Relaxed structures: YSc4AlN6

In YSc4AlN6, every Al atom was replaced by Ga or In. Each began in the structure of YSc4AlN6, and the atoms and the lattice relaxed within its symmetry.

YSc4AlN6 (Pmmm), relaxed in PBEsol (our DFT code):
{"group": "Pmmm", "cell": {"a": 3.154, "b": 4.525, "c": 9.492}, "sites": [["Al", "1h", 0.5, 0.5, 0.5], ["N", "1d", 0.5, 0, 0.5], ["N", "1e", 0, 0.5, 0], ["N", "2r", 0, 0.5, 0.3476], ["N", "2s", 0.5, 0, 0.1808], ["Sc", "2q", 0, 0, 0.3425], ["Sc", "2t", 0.5, 0.5, 0.1783], ["Y", "1a", 0, 0, 0]]}

YSc4AlN6 (Pmmm), relaxed in vdW-DF3-opt2 (Quantum ESPRESSO):
{"group": "Pmmm", "cell": {"a": 3.17, "b": 4.547, "c": 9.54}, "sites": [["Al", "1h", 0.5, 0.5, 0.5], ["N", "1d", 0.5, 0, 0.5], ["N", "1e", 0, 0.5, 0], ["N", "2r", 0, 0.5, 0.3473], ["N", "2s", 0.5, 0, 0.181], ["Sc", "2q", 0, 0, 0.3424], ["Sc", "2t", 0.5, 0.5, 0.1782], ["Y", "1a", 0, 0, 0]]}

YSc4AlN6 (Pmmm), relaxed in LDA (CP2K):
{"group": "Pmmm", "cell": {"a": 3.129, "b": 4.488, "c": 9.413}, "sites": [["Al", "1h", 0.5, 0.5, 0.5], ["N", "1d", 0.5, 0, 0.5], ["N", "1e", 0, 0.5, 0], ["N", "2r", 0, 0.5, 0.3476], ["N", "2s", 0.5, 0, 0.1809], ["Sc", "2q", 0, 0, 0.3425], ["Sc", "2t", 0.5, 0.5, 0.1784], ["Y", "1a", 0, 0, 0]]}

YSc4GaN6 (Pmmm), relaxed in PBEsol (our DFT code):
{"group": "Pmmm", "cell": {"a": 3.18, "b": 4.546, "c": 9.51}, "sites": [["Ga", "1h", 0.5, 0.5, 0.5], ["N", "1d", 0.5, 0, 0.5], ["N", "1e", 0, 0.5, 0], ["N", "2r", 0, 0.5, 0.3414], ["N", "2s", 0.5, 0, 0.1804], ["Sc", "2q", 0, 0, 0.3416], ["Sc", "2t", 0.5, 0.5, 0.1768], ["Y", "1a", 0, 0, 0]]}

YSc4GaN6 (Pmmm), relaxed in r2SCAN (our DFT code):
{"group": "Pmmm", "cell": {"a": 3.197, "b": 4.575, "c": 9.571}, "sites": [["Ga", "1h", 0.5, 0.5, 0.5], ["N", "1d", 0.5, 0, 0.5], ["N", "1e", 0, 0.5, 0], ["N", "2r", 0, 0.5, 0.3424], ["N", "2s", 0.5, 0, 0.1805], ["Sc", "2q", 0, 0, 0.342], ["Sc", "2t", 0.5, 0.5, 0.1772], ["Y", "1a", 0, 0, 0]]}

YSc4GaN6 (Pmmm), relaxed in vdW-DF3-opt2 (Quantum ESPRESSO):
{"group": "Pmmm", "cell": {"a": 3.196, "b": 4.568, "c": 9.557}, "sites": [["Ga", "1h", 0.5, 0.5, 0.5], ["N", "1d", 0.5, 0, 0.5], ["N", "1e", 0, 0.5, 0], ["N", "2r", 0, 0.5, 0.3409], ["N", "2s", 0.5, 0, 0.1806], ["Sc", "2q", 0, 0, 0.3416], ["Sc", "2t", 0.5, 0.5, 0.1767], ["Y", "1a", 0, 0, 0]]}

YSc4GaN6 (Pmmm), relaxed in LDA (CP2K):
{"group": "Pmmm", "cell": {"a": 3.156, "b": 4.511, "c": 9.434}, "sites": [["Ga", "1h", 0.5, 0.5, 0.5], ["N", "1d", 0.5, 0, 0.5], ["N", "1e", 0, 0.5, 0], ["N", "2r", 0, 0.5, 0.341], ["N", "2s", 0.5, 0, 0.1804], ["Sc", "2q", 0, 0, 0.3416], ["Sc", "2t", 0.5, 0.5, 0.1767], ["Y", "1a", 0, 0, 0]]}

YSc4InN6 (Pmmm), relaxed in PBEsol (our DFT code):
{"group": "Pmmm", "cell": {"a": 3.231, "b": 4.587, "c": 9.665}, "sites": [["In", "1h", 0.5, 0.5, 0.5], ["N", "1d", 0.5, 0, 0.5], ["N", "1e", 0, 0.5, 0], ["N", "2r", 0, 0.5, 0.3265], ["N", "2s", 0.5, 0, 0.1783], ["Sc", "2q", 0, 0, 0.3361], ["Sc", "2t", 0.5, 0.5, 0.1718], ["Y", "1a", 0, 0, 0]]}

YSc4InN6 (Pmmm), relaxed in r2SCAN (our DFT code):
{"group": "Pmmm", "cell": {"a": 3.249, "b": 4.615, "c": 9.729}, "sites": [["In", "1h", 0.5, 0.5, 0.5], ["N", "1d", 0.5, 0, 0.5], ["N", "1e", 0, 0.5, 0], ["N", "2r", 0, 0.5, 0.3276], ["N", "2s", 0.5, 0, 0.1785], ["Sc", "2q", 0, 0, 0.3362], ["Sc", "2t", 0.5, 0.5, 0.1722], ["Y", "1a", 0, 0, 0]]}

YSc4InN6 (Pmmm), relaxed in vdW-DF3-opt2 (Quantum ESPRESSO):
{"group": "Pmmm", "cell": {"a": 3.246, "b": 4.608, "c": 9.712}, "sites": [["In", "1h", 0.5, 0.5, 0.5], ["N", "1d", 0.5, 0, 0.5], ["N", "1e", 0, 0.5, 0], ["N", "2r", 0, 0.5, 0.3263], ["N", "2s", 0.5, 0, 0.1785], ["Sc", "2q", 0, 0, 0.3361], ["Sc", "2t", 0.5, 0.5, 0.1718], ["Y", "1a", 0, 0, 0]]}

YSc4InN6 (Pmmm), relaxed in LDA (CP2K):
{"group": "Pmmm", "cell": {"a": 3.208, "b": 4.551, "c": 9.592}, "sites": [["In", "1h", 0.5, 0.5, 0.5], ["N", "1d", 0.5, 0, 0.5], ["N", "1e", 0, 0.5, 0], ["N", "2r", 0, 0.5, 0.3258], ["N", "2s", 0.5, 0, 0.1783], ["Sc", "2q", 0, 0, 0.336], ["Sc", "2t", 0.5, 0.5, 0.1716], ["Y", "1a", 0, 0, 0]]}
